Crystal record: SrHg2As2 (R-3m)

SrHg2As2 was derived from SrSn2As2 (R-3m) by replacing Sn by Hg.

VASP relaxed the cell in PBEsol, with PBE PAW potentials (As, Sr_sv, Hg), a 450 eV cutoff, Gaussian smearing of 0.1 eV. A copy was also relaxed with the machine-learned potential PET-MAD-S 1.6 and r2SCAN (GPAW).

Computing times, on virtual CPUs of a shared Intel Xeon server
Method | k-points | One run
PBEsol (VASP) | 10×10×10 | not given
r2SCAN (GPAW) | 10×10×10 | 23 min on 8 CPUs
PET-MAD-S 1.6 | n/a | under 1 s on 1 CPU
One run is the wall time to compute the 5-atom cell from scratch, at fixed geometry with those k-points, plus any analysis of its bands, orbitals and charges, which differs between methods.

Property | Method and value
Formation energy (eV/atom) | PBEsol gives −0.335, PET-MAD-S 1.6 gives −0.399
Volume per atom (Å³) | PBEsol gives 27.27, PET-MAD-S 1.6 gives 28.48, r2SCAN gives 28.46
Highest TO phonon at Γ (cm⁻¹) | PBEsol gives 168, PET-MAD-S 1.6 gives 158

It has no band gap in PBEsol.

At 0 K, PBEsol finds it unstable against strain, though local-orbital optB88-vdW in the program CP2K finds no imaginary vibration at the zone centre.

{"space_group": "R-3m (No. 166, hexagonal axes)", "abc_angstrom": [4.452, 4.452, 23.828], "angles": [90, 90, 120], "sites": [["As", "6c", 0, 0, 0.414], ["Sr", "3a", 0, 0, 0], ["Hg", "6c", 0, 0, 0.2303]]}